Relaxed structures: Ni2AuIn3

In Ni2AuIn3, every Au atom was replaced by Co, Cu, Pd or Ag. Each began in the structure of Ni2AuIn3, and the atoms and the lattice relaxed within its symmetry.

Ni2AuIn3 (Cmmm), relaxed in r2SCAN (VASP):
{"group": "Cmmm", "cell": {"a": 5.59, "b": 9.081, "c": 4.432}, "sites": [["Au", "2b", 0, 0.5, 0], ["In", "2a", 0, 0, 0], ["In", "4j", 0, 0.3037, 0.5], ["Ni", "4e", 0.25, 0.25, 0]]}

Ni2AuIn3 (Cmmm), relaxed in PBEsol (GPAW):
{"group": "Cmmm", "cell": {"a": 5.552, "b": 9.032, "c": 4.4}, "sites": [["Au", "2b", 0, 0.5, 0], ["In", "2a", 0, 0, 0], ["In", "4j", 0, 0.3039, 0.5], ["Ni", "4e", 0.25, 0.25, 0]]}

Ni2AuIn3 (Cmmm), relaxed in LDA (VASP):
{"group": "Cmmm", "cell": {"a": 5.526, "b": 8.908, "c": 4.354}, "sites": [["Au", "2b", 0, 0.5, 0], ["In", "2a", 0, 0, 0], ["In", "4j", 0, 0.3028, 0.5], ["Ni", "4e", 0.25, 0.25, 0]]}

Ni2CoIn3 (Cmmm), relaxed in PBEsol (GPAW):
{"group": "Cmmm", "cell": {"a": 5.12, "b": 9.162, "c": 4.27}, "sites": [["Co", "2b", 0, 0.5, 0], ["In", "2a", 0, 0, 0], ["In", "4j", 0, 0.3391, 0.5], ["Ni", "4e", 0.25, 0.25, 0]]}

Ni2CoIn3 (Cmmm), relaxed in LDA (VASP):
{"group": "Cmmm", "cell": {"a": 5.07, "b": 9.082, "c": 4.225}, "sites": [["Co", "2b", 0, 0.5, 0], ["In", "2a", 0, 0, 0], ["In", "4j", 0, 0.3391, 0.5], ["Ni", "4e", 0.25, 0.25, 0]]}

Ni2CuIn3 (Cmmm), relaxed in PBEsol (GPAW):
{"group": "Cmmm", "cell": {"a": 5.302, "b": 8.868, "c": 4.36}, "sites": [["Cu", "2b", 0, 0.5, 0], ["In", "2a", 0, 0, 0], ["In", "4j", 0, 0.3236, 0.5], ["Ni", "4e", 0.25, 0.25, 0]]}

Ni2CuIn3 (Cmmm), relaxed in LDA (VASP):
{"group": "Cmmm", "cell": {"a": 5.254, "b": 8.77, "c": 4.317}, "sites": [["Cu", "2b", 0, 0.5, 0], ["In", "2a", 0, 0, 0], ["In", "4j", 0, 0.3238, 0.5], ["Ni", "4e", 0.25, 0.25, 0]]}

Ni2PdIn3 (Cmmm), relaxed in PBEsol (GPAW):
{"group": "Cmmm", "cell": {"a": 5.378, "b": 9.157, "c": 4.34}, "sites": [["In", "2a", 0, 0, 0], ["In", "4j", 0, 0.3199, 0.5], ["Ni", "4e", 0.25, 0.25, 0], ["Pd", "2b", 0, 0.5, 0]]}

Ni2PdIn3 (Cmmm), relaxed in LDA (VASP):
{"group": "Cmmm", "cell": {"a": 5.342, "b": 9.061, "c": 4.296}, "sites": [["In", "2a", 0, 0, 0], ["In", "4j", 0, 0.3191, 0.5], ["Ni", "4e", 0.25, 0.25, 0], ["Pd", "2b", 0, 0.5, 0]]}

Ni2AgIn3 (Cmmm), relaxed in LDA (VASP):
{"group": "Cmmm", "cell": {"a": 5.501, "b": 8.94, "c": 4.339}, "sites": [["Ag", "2b", 0, 0.5, 0], ["In", "2a", 0, 0, 0], ["In", "4j", 0, 0.3026, 0.5], ["Ni", "4e", 0.25, 0.25, 0]]}

Ni2CuIn3 (Cmmm), held on the lattice of Ni2AuIn3, relaxed in r2SCAN (VASP):
{"group": "Cmmm", "cell": {"a": 5.59, "b": 9.082, "c": 4.432}, "sites": [["Cu", "2b", 0, 0.5, 0], ["In", "2a", 0, 0, 0], ["In", "4j", 0, 0.3193, 0.5], ["Ni", "4e", 0.25, 0.25, 0]]}

Ni2CuIn3 (Cmmm), held on the lattice of Ni2AuIn3, relaxed in PBEsol (GPAW):
{"group": "Cmmm", "cell": {"a": 5.552, "b": 9.032, "c": 4.4}, "sites": [["Cu", "2b", 0, 0.5, 0], ["In", "2a", 0, 0, 0], ["In", "4j", 0, 0.3194, 0.5], ["Ni", "4e", 0.25, 0.25, 0]]}

Ni2CuIn3 (Cmmm), held on the lattice of Ni2AuIn3, relaxed in LDA (VASP):
{"group": "Cmmm", "cell": {"a": 5.526, "b": 8.908, "c": 4.354}, "sites": [["Cu", "2b", 0, 0.5, 0], ["In", "2a", 0, 0, 0], ["In", "4j", 0, 0.3192, 0.5], ["Ni", "4e", 0.25, 0.25, 0]]}
